Relaxed structures: PtO2

Films of PtO2 with (110) faces were cut to different thicknesses. Each has the bulk's composition, and bare surfaces. The in-plane lattice was held at the bulk's, and all atoms relaxed.

The (110) surface of PtO2 (Pnnm), 6.4 Å film, relaxed in r2SCAN:
12
Lattice="3.1467 0 0 0 6.3923 0 0 0 18.5879" pbc="T T F"
O 1.573 2.986 6.467
O 0 5.25 7.289
Pt 1.573 0.037 7.737
Pt 0 3.24 7.652
O 0 1.268 7.988
O 1.573 3.629 8.851
O 1.573 6.123 9.737
O 0 2.091 10.6
Pt 0 0.119 10.936
Pt 1.573 3.322 10.851
O 0 4.502 11.299
O 1.573 0.374 12.121

The (110) surface of PtO2 (Pnnm), 6.4 Å film, relaxed in PBEsol:
12
Lattice="3.1453 0 0 0 6.3665 0 0 0 18.5879" pbc="T T F"
O 1.573 2.978 6.448
O 0 5.239 7.273
Pt 0 3.228 7.621
Pt 1.573 0.033 7.737
O 0 1.261 7.969
O 1.573 3.607 8.804
O 1.573 6.105 9.784
O 0 2.085 10.619
Pt 1.573 3.314 10.851
Pt 0 0.118 10.967
O 0 4.474 11.315
O 1.573 0.368 12.14

The (110) surface of PtO2 (Pnnm), 9.5 Å film, relaxed in r2SCAN:
18
Lattice="3.1467 0 0 0 6.3923 0 0 0 21.7705" pbc="T T F"
O 1.573 3.456 6.44
O 0 5.487 7.385
O 0 1.525 7.524
Pt 0 3.51 7.65
Pt 1.573 0.308 7.685
O 1.573 3.607 8.909
O 1.573 6.285 9.662
O 0 2.084 10.531
Pt 0 0.109 10.885
Pt 1.573 3.305 10.885
O 0 4.527 11.239
O 1.573 0.326 12.109
O 1.573 3.004 12.862
Pt 0 3.101 14.121
Pt 1.573 6.303 14.086
O 0 5.086 14.247
O 0 1.124 14.386
O 1.573 3.154 15.331

The (110) surface of PtO2 (Pnnm), 9.5 Å film, relaxed in PBEsol:
18
Lattice="3.1453 0 0 0 6.3665 0 0 0 21.7705" pbc="T T F"
O 1.573 3.474 6.451
O 0 5.49 7.391
O 0 1.537 7.503
Pt 1.573 0.332 7.697
Pt 0 3.514 7.658
O 1.573 3.602 8.911
O 1.573 6.22 9.684
O 0 2.077 10.507
Pt 0 0.109 10.885
Pt 1.573 3.292 10.885
O 0 4.507 11.264
O 1.573 0.364 12.087
O 1.573 2.982 12.86
Pt 0 3.069 14.112
Pt 1.573 6.252 14.074
O 0 5.047 14.268
O 0 1.094 14.38
O 1.573 3.11 15.319

The (110) surface of PtO2 (Pnnm), 12.7 Å film, relaxed in r2SCAN:
24
Lattice="3.1467 0 0 0 6.3923 0 0 0 24.9531" pbc="T T F"
O 1.573 3.469 6.41
O 0 5.502 7.382
O 0 1.536 7.509
Pt 0 3.521 7.618
Pt 1.573 0.32 7.694
O 1.573 3.629 8.869
O 1.573 6.311 9.683
O 0 2.124 10.519
Pt 1.573 3.354 10.839
Pt 0 0.158 10.913
O 0 4.562 11.175
O 1.573 0.428 12.136
O 1.573 3.041 12.817
O 0 5.299 13.778
Pt 0 3.311 14.04
Pt 1.573 0.114 14.114
O 0 1.345 14.434
O 1.573 3.55 15.27
O 1.573 6.232 16.084
Pt 1.573 3.148 17.259
Pt 0 6.34 17.335
O 0 1.933 17.444
O 0 4.359 17.572
O 1.573 6.392 18.543

The (110) surface of PtO2 (Pnnm), 12.7 Å film, relaxed in PBEsol:
24
Lattice="3.1453 0 0 0 6.3665 0 0 0 24.9531" pbc="T T F"
O 1.573 3.421 6.426
O 0 5.452 7.377
O 0 1.494 7.508
Pt 0 3.474 7.63
Pt 1.573 0.286 7.709
O 1.573 3.599 8.871
O 1.573 6.245 9.709
O 0 2.098 10.507
Pt 1.573 3.324 10.843
Pt 0 0.139 10.929
O 0 4.523 11.202
O 1.573 0.447 12.14
O 1.573 3.008 12.813
O 0 5.299 13.751
Pt 0 3.316 14.024
Pt 1.573 0.131 14.11
O 0 1.357 14.446
O 1.573 3.576 15.244
O 1.573 6.222 16.082
Pt 1.573 3.169 17.245
Pt 0 6.348 17.323
O 0 1.961 17.446
O 0 4.37 17.576
O 1.573 0.034 18.527

The (110) surface of PtO2 (Pnnm), 15.9 Å film, relaxed in r2SCAN:
30
Lattice="3.1467 0 0 0 6.3923 0 0 0 28.1357" pbc="T T F"
O 1.573 3.505 6.407
O 0 5.529 7.374
O 0 1.564 7.498
Pt 0 3.546 7.617
Pt 1.573 0.348 7.68
O 1.573 3.656 8.871
O 1.573 6.323 9.665
O 0 2.148 10.512
Pt 1.573 3.376 10.847
Pt 0 0.178 10.889
O 0 4.586 11.178
O 1.573 0.457 12.099
O 1.573 3.056 12.841
O 0 5.34 13.766
Pt 1.573 0.164 14.068
Pt 0 3.36 14.068
O 0 1.38 14.37
O 1.573 3.664 15.295
O 1.573 6.262 16.037
O 0 2.133 16.958
Pt 0 0.149 17.247
Pt 1.573 3.344 17.289
O 0 4.571 17.623
O 1.573 0.396 18.471
O 1.573 3.063 19.265
Pt 0 3.173 20.519
Pt 1.573 6.372 20.456
O 0 5.156 20.638
O 0 1.19 20.761
O 1.573 3.215 21.729

The (110) surface of PtO2 (Pnnm), 15.9 Å film, relaxed in PBEsol:
30
Lattice="3.1453 0 0 0 6.3665 0 0 0 28.1357" pbc="T T F"
O 1.573 3.424 6.432
O 0 5.45 7.373
O 0 1.493 7.506
Pt 0 3.472 7.636
Pt 1.573 0.285 7.699
O 1.573 3.606 8.88
O 1.573 6.234 9.696
O 0 2.102 10.508
Pt 0 0.139 10.908
Pt 1.573 3.324 10.859
O 0 4.526 11.213
O 1.573 0.458 12.104
O 1.573 3.008 12.849
O 0 5.32 13.746
Pt 1.573 0.163 14.068
Pt 0 3.346 14.068
O 0 1.372 14.39
O 1.573 3.684 15.287
O 1.573 6.234 16.031
O 0 2.166 16.923
Pt 0 0.187 17.228
Pt 1.573 3.368 17.277
O 0 4.59 17.628
O 1.573 0.459 18.44
O 1.573 3.086 19.256
Pt 1.573 0.041 20.436
Pt 0 3.221 20.499
O 0 5.199 20.63
O 0 1.242 20.762
O 1.573 3.268 21.704
